Crystal record: YBi5Sc2O12 (P1)

This crystal was derived from Y3ScO6 (R-3) by replacing 83.3% of the Y by Bi in an ordered pattern.

Method
VASP relaxed the cell in r2SCAN, with PBE PAW potentials (O, Sc_sv, Y_sv, Bi_d), a 520 eV cutoff, Gaussian smearing of 0.02 eV. That geometry also served for the hybrid HSE06 (VASP).

Computing times, on virtual CPUs of a shared Intel Xeon server
Method | k-points | One run
r2SCAN (VASP) | 3×3×3 | 6.2 min on 4 CPUs
HSE06 (VASP) | 2×2×2 | 11 min on 16 CPUs
One run is the wall time to compute the 20-atom cell from scratch, at fixed geometry with those k-points, plus any analysis of its bands, orbitals and charges, which differs between methods.

Spin-orbit coupling is left out of the properties listed below, though the crystal holds Bi. Optical values are for the mean permittivity over polarisations, from direct transitions, broadened by 0.1 eV or more, and lack excitons, local fields and phonons. They have a k-mesh of their own (4×4×4), which can leave them a few per cent off. For HSE06 they come from the transitions of r2SCAN, all moved by the difference between the direct gaps, which can jump by a few tenths of an eV where that gap changes its k-point or its bands. The onset of absorption is not the band gap. In tests on known crystals, it was typically 23% too low in PBEsol and 8% too low in r2SCAN, but 9% too high with the hybrid HSE06.

Properties
Method | Band gap (eV) | Formation energy (eV/atom) | Volume per atom (Å³) | Onset of strong absorption (10 per μm), in eV
r2SCAN | 2.80 | −2.234 | 15.62 | 3.46
HSE06 | 3.48 | n/a | n/a | 4.08

In r2SCAN the gap is indirect; the valence edge is mainly O p; the conduction edge is mainly Bi p and O p.

Stability
At 0 K, the machine-learned potential SevenNet-0 finds no imaginary vibration at the zone centre. Its r2SCAN energy of mixing from Y3ScO6 and Bi3ScO6 in the R-3 structure is +9 meV/atom.

Structure
The crystal is triclinic (P1). Its primitive cell in POSCAR format:
YBi5Sc2O12
1.0
5.0072 2.9138 3.6102
-4.939 2.8455 3.5725
-0.025 -5.8276 3.6434
O Sc Bi Y
12 2 5 1
Direct
0.8961 0.0305 0.7139
0.1026 0.9419 0.2989
0.6958 0.9017 0.056
0.2954 0.0842 0.9815
0.019 0.6878 0.9082
0.9771 0.294 0.1063
0.4202 0.5794 0.1926
0.5577 0.461 0.7951
0.2005 0.4446 0.541
0.8099 0.5643 0.4472
0.5578 0.2 0.4369
0.4619 0.8089 0.5461
0.9999 0.9896 0.0105
0.5013 0.5036 0.4967
0.2409 0.4178 0.9448
0.7473 0.5775 0.0526
0.9431 0.2543 0.4191
0.0641 0.7603 0.5736
0.5799 0.0637 0.7376
0.4295 0.9351 0.2413